Relaxed structures: W3MoSe2Te6

In W3MoSe2Te6, every W atom was replaced by V, Re or Pt. Each began in the structure of W3MoSe2Te6, and the atoms and the lattice relaxed within its symmetry.

W3MoSe2Te6 (P3m1), relaxed in SCAN+rVV10 (VASP):
{"group": "P3m1", "cell": {"a": 3.443, "c": 28.082}, "sites": [["Mo", "1b", "1/3", "2/3", 0.2574], ["Se", "1b", "1/3", "2/3", 0.4426], ["Se", "1b", "1/3", "2/3", 0.5572], ["Te", "1a", 0, 0, 0.1924], ["Te", "1a", 0, 0, 0.3222], ["Te", "1a", 0, 0, 0.6773], ["Te", "1a", 0, 0, 0.8072], ["Te", "1b", "1/3", "2/3", 0.0638], ["Te", "1b", "1/3", "2/3", 0.9338], ["W", "1a", 0, 0, 0.4999], ["W", "1a", 0, 0, 0.9987], ["W", "1b", "1/3", "2/3", 0.7422]]}

V3MoSe2Te6 (P3m1), spin-polarized, relaxed in rVV10 (our DFT code):
{"group": "P3m1", "cell": {"a": 3.582, "c": 27.153}, "sites": [["Mo", "1b", "1/3", "2/3", 0.2583], ["Se", "1b", "1/3", "2/3", 0.4432], ["Se", "1b", "1/3", "2/3", 0.5573], ["Te", "1a", 0, 0, 0.1909], ["Te", "1a", 0, 0, 0.3256], ["Te", "1a", 0, 0, 0.6757], ["Te", "1a", 0, 0, 0.8063], ["Te", "1b", "1/3", "2/3", 0.0641], ["Te", "1b", "1/3", "2/3", 0.9334], ["V", "1a", 0, 0, 0.5002], ["V", "1a", 0, 0, 0.9987], ["V", "1b", "1/3", "2/3", 0.7409]]}

V3MoSe2Te6 (P3m1), spin-polarized, relaxed in SCAN+rVV10 (VASP):
{"group": "P3m1", "cell": {"a": 3.503, "c": 27.377}, "sites": [["Mo", "1b", "1/3", "2/3", 0.2595], ["Se", "1b", "1/3", "2/3", 0.4442], ["Se", "1b", "1/3", "2/3", 0.5559], ["Te", "1a", 0, 0, 0.1938], ["Te", "1a", 0, 0, 0.3252], ["Te", "1a", 0, 0, 0.676], ["Te", "1a", 0, 0, 0.8041], ["Te", "1b", "1/3", "2/3", 0.0628], ["Te", "1b", "1/3", "2/3", 0.9345], ["V", "1a", 0, 0, 0.5], ["V", "1a", 0, 0, 0.9986], ["V", "1b", "1/3", "2/3", 0.74]]}

Re3MoSe2Te6 (P3m1), spin-polarized, unstable to distortion according to a learned potential, relaxed in rVV10 (our DFT code):
{"group": "P3m1", "cell": {"a": 3.615, "c": 27.02}, "sites": [["Mo", "1b", "1/3", "2/3", 0.2568], ["Re", "1a", 0, 0, 0.5013], ["Re", "1a", 0, 0, 0.9978], ["Re", "1b", "1/3", "2/3", 0.7422], ["Se", "1b", "1/3", "2/3", 0.445], ["Se", "1b", "1/3", "2/3", 0.5577], ["Te", "1a", 0, 0, 0.1895], ["Te", "1a", 0, 0, 0.3241], ["Te", "1a", 0, 0, 0.6774], ["Te", "1a", 0, 0, 0.8075], ["Te", "1b", "1/3", "2/3", 0.0626], ["Te", "1b", "1/3", "2/3", 0.9326]]}

Pt3MoSe2Te6 (P3m1), relaxed in rVV10 (our DFT code):
{"group": "P3m1", "cell": {"a": 3.768, "c": 25.282}, "sites": [["Mo", "1b", "1/3", "2/3", 0.258], ["Pt", "1a", 0, 0, 0.5079], ["Pt", "1a", 0, 0, 0.9902], ["Pt", "1b", "1/3", "2/3", 0.7415], ["Se", "1b", "1/3", "2/3", 0.4497], ["Se", "1b", "1/3", "2/3", 0.5658], ["Te", "1a", 0, 0, 0.1882], ["Te", "1a", 0, 0, 0.3279], ["Te", "1a", 0, 0, 0.674], ["Te", "1a", 0, 0, 0.8085], ["Te", "1b", "1/3", "2/3", 0.0581], ["Te", "1b", "1/3", "2/3", 0.9246]]}

Pt3MoSe2Te6 (P3m1), relaxed in SCAN+rVV10 (VASP):
{"group": "P3m1", "cell": {"a": 3.685, "c": 24.898}, "sites": [["Mo", "1b", "1/3", "2/3", 0.2584], ["Pt", "1a", 0, 0, 0.5109], ["Pt", "1a", 0, 0, 0.9849], ["Pt", "1b", "1/3", "2/3", 0.7438], ["Se", "1b", "1/3", "2/3", 0.4545], ["Se", "1b", "1/3", "2/3", 0.5664], ["Te", "1a", 0, 0, 0.1887], ["Te", "1a", 0, 0, 0.3281], ["Te", "1a", 0, 0, 0.6785], ["Te", "1a", 0, 0, 0.8088], ["Te", "1b", "1/3", "2/3", 0.0506], ["Te", "1b", "1/3", "2/3", 0.921]]}

V3MoSe2Te6 (P3m1), held on the lattice of W3MoSe2Te6, spin-polarized, relaxed in r2SCAN+rVV10 (our DFT code):
{"group": "P3m1", "cell": {"a": 3.474, "c": 27.936}, "sites": [["Mo", "1b", "1/3", "2/3", 0.2575], ["Se", "1b", "1/3", "2/3", 0.4443], ["Se", "1b", "1/3", "2/3", 0.5552], ["Te", "1a", 0, 0, 0.1923], ["Te", "1a", 0, 0, 0.3228], ["Te", "1a", 0, 0, 0.678], ["Te", "1a", 0, 0, 0.8051], ["Te", "1b", "1/3", "2/3", 0.0629], ["Te", "1b", "1/3", "2/3", 0.9358], ["V", "1a", 0, 0, 0.4998], ["V", "1a", 0, 0, 0.9994], ["V", "1b", "1/3", "2/3", 0.7415]]}

V3MoSe2Te6 (P3m1), held on the lattice of W3MoSe2Te6, spin-polarized, relaxed in rVV10 (our DFT code):
{"group": "P3m1", "cell": {"a": 3.531, "c": 28.008}, "sites": [["Mo", "1b", "1/3", "2/3", 0.2577], ["Se", "1b", "1/3", "2/3", 0.444], ["Se", "1b", "1/3", "2/3", 0.5562], ["Te", "1a", 0, 0, 0.1916], ["Te", "1a", 0, 0, 0.3239], ["Te", "1a", 0, 0, 0.6771], ["Te", "1a", 0, 0, 0.8055], ["Te", "1b", "1/3", "2/3", 0.0633], ["Te", "1b", "1/3", "2/3", 0.9349], ["V", "1a", 0, 0, 0.5001], ["V", "1a", 0, 0, 0.9991], ["V", "1b", "1/3", "2/3", 0.7412]]}
